Crystal record: Mn2Zn2Ta2O9 (P-3c1)

The starting structure is that of Mn2Zn2Nb2O9 (P3c1), with Nb replaced by Ta.

VASP relaxed the atoms and the lattice in PBE+U, with PBE PAW potentials (O, Mn_pv, Zn, Ta_pv), a 520 eV cutoff, Gaussian smearing of 0.05 eV, U = 3.9 eV on Mn d and 5×5×2 k-points along the computed cell's own vectors. r2SCAN was run once at that geometry, with no U, from the same starting spins. The spins are collinear and spin–orbit coupling is left out, so no moment has an orbital part. An atom's moment is the part within a sphere round it, so the atoms' moments needn't add up to the cell's. In a test, such moments on V to Ni lay typically 0.2 to 0.4 μB from measured ordered moments. In a test, a search of spin orders like the one below ended with antiparallel spins for three in four known antiferromagnets, and with parallel ones for seven in eight ferromagnets.

Computing times, on virtual CPUs of a shared Intel Xeon server
Method | k-points | Work | Runs | Total CPU time
PBE+U (VASP) | 5×5×2 | 1 cell of 30 atoms, relaxed | 6 | 2.7 h
r2SCAN (VASP) | 5×5×2 | 1 cell of 30 atoms, fixed geometry | 1 | 45 min
A total includes any relaxation, mostly from another method's geometry, and further runs for band edges, spin states, other properties or references, whose cells and meshes can differ.

The PBE+U formation energy is against the pure elements, each relaxed by the same method but with no U on Mn. It includes the fitted corrections of Wang et al. (2021) that the Materials Project uses: −0.687 eV for each O and −1.668 eV for each Mn. In a test on known compounds, such values lay typically 0.05 eV per atom from measured enthalpies, and over 0.18 in one case of ten. It doesn't show whether the crystal is stable against other compounds.

The crystal is trigonal (P-3c1). Its 30-atom cell in POSCAR format:
Mn2Zn2Ta2O9
1.0
5.2986 0 0
-2.6493 4.5887 0
0 0 14.5929
O Mn Zn Ta
18 4 4 4
Direct
0.69 0.6637 0.5896
0 0.7158 0.753
0.6637 0.9737 0.4164
0.31 0.3363 0.4164
0.9737 0.31 0.5896
0.7158 0.7158 0.253
0.0263 0.3363 0.9164
0.3363 0.0263 0.5896
0.3363 0.31 0.0896
0.0263 0.69 0.4164
0.6637 0.69 0.9164
0.69 0.0263 0.0896
0.7158 0 0.753
0.2842 0.2842 0.753
0.2842 0 0.253
0.9737 0.6637 0.0896
0 0.2842 0.253
0.31 0.9737 0.9164
0.3333 0.6667 0.0171
0.3333 0.6667 0.5171
0.6667 0.3333 0.9889
0.6667 0.3333 0.4889
0.6667 0.3333 0.706
0.3333 0.6667 0.3
0.3333 0.6667 0.8
0.6667 0.3333 0.206
0 0 0.6458
0 0 0.1458
0 0 0.8602
0 0 0.3602

Spin moments in μB, in the same order of atoms:
PBE+U: 0.00 0.00 0.00 0.00 0.00 0.00 0.00 0.00 0.00 0.00 0.00 0.00 0.00 0.00 0.00 0.00 0.00 0.00 4.60 −4.60 −4.60 4.60 0.00 0.00 0.00 0.00 0.00 0.00 0.00 0.00
r2SCAN: 0.00 0.00 0.00 0.00 0.00 0.00 0.00 0.00 0.00 0.00 0.00 0.00 0.00 0.00 0.00 0.00 0.00 0.00 4.51 −4.51 −4.51 4.51 0.00 0.00 0.00 0.00 0.00 0.00 0.00 0.00

Property | Method and value
Net spin moment of the 30-atom cell | PBE+U gives 0.00 μB, r2SCAN gives 0.00 μB
Formation energy | PBE+U gives −2.583 eV/atom
Volume | PBE+U gives 11.83 Å³ per atom

In PBE+U the state given has antiparallel spins that cancel, and a gap at the computed k-points. Its spins started with sizes of 5 μB on Mn. The crystal was first relaxed from a start with parallel spins, and two other patterns of signs were then tried at that geometry. The lower lay 36 meV per atom of Mn below the first state, so it was relaxed in its turn and is the one given. The first had parallel spins, with a net moment of 20.00 μB for this cell. An order that wasn't tried may lie lower. The relaxation kept the symmetry of the atoms and their starting spins. Any distortions of under 0.02 Å were then averaged out. The crystal started in the space group P3c1 and ended in P-3c1. That change may belong to this one state at 0 K, and need not be seen in a sample.